Relaxed structures: SnSe

Sheets with different numbers of (100) layers were taken from layered SnSe, stacked as in the bulk. Each sheet stands free in vacuum, and its atoms and in-plane lattice relaxed.

A sheet of SnSe (Pnma), 1 layer, relaxed in r2SCAN+rVV10 (VASP):
4
Lattice="4.4628 0 0 0 4.1851 0 0 0 16.0406" pbc="T T F"
Sn 0.454 3.139 6.566
Se 2.335 1.046 6.802
Se 0.104 3.139 9.239
Sn 2.686 1.046 9.475

A sheet of SnSe (Pnma), 2 layers, relaxed in r2SCAN+rVV10 (VASP):
8
Lattice="4.5299 0 0 0 4.1488 0 0 0 21.8851" pbc="T T F"
Sn 0.444 3.112 6.573
Se 2.302 1.037 6.846
Se 0.04 3.112 9.256
Sn 2.724 1.037 9.547
Sn 1.806 3.112 12.338
Se 4.49 1.037 12.629
Se 2.228 3.112 15.039
Sn 4.086 1.037 15.312

A sheet of SnSe (Pnma), 3 layers, relaxed in r2SCAN+rVV10 (VASP):
12
Lattice="4.55 0 0 0 4.1393 0 0 0 27.7297" pbc="T T F"
Sn 0.478 3.104 6.603
Se 2.336 1.035 6.879
Se 0.064 3.104 9.287
Sn 2.766 1.035 9.582
Sn 1.788 3.104 12.347
Se 4.511 1.035 12.667
Se 2.236 3.104 15.063
Sn 4.063 1.035 15.383
Sn 0.491 3.104 18.147
Se 2.339 1.035 18.442
Se 0.061 3.104 20.851
Sn 2.753 1.035 21.126
